Relaxed structures: In4C2Ge

In In4C2Ge, every In atom was replaced by Sc or Ti. Each began in the structure of In4C2Ge, and the atoms and the lattice relaxed within its symmetry.

Sc4C2Ge (R3m), unstable to distortion according to a learned potential, relaxed in rev-vdW-DF2 (VASP):
{"group": "R3m", "cell": {"a": 3.457, "c": 37.898}, "sites": [["C", "3a", 0, 0, 0.0091], ["C", "3a", 0, 0, 0.7639], ["Ge", "3a", 0, 0, 0.2402], ["Sc", "3a", 0, 0, 0.1147], ["Sc", "3a", 0, 0, 0.3133], ["Sc", "3a", 0, 0, 0.7086], ["Sc", "3a", 0, 0, 0.8502]]}

Sc4C2Ge (R3m), held on the lattice of In4C2Ge, relaxed in rev-vdW-DF2 (VASP):
{"group": "R3m", "cell": {"a": 3.578, "c": 39.443}, "sites": [["C", "3a", 0, 0, 0.2387], ["C", "3a", 0, 0, 0.9911], ["Ge", "3a", 0, 0, 0.7583], ["Sc", "3a", 0, 0, 0.1459], ["Sc", "3a", 0, 0, 0.2922], ["Sc", "3a", 0, 0, 0.6851], ["Sc", "3a", 0, 0, 0.8887]]}
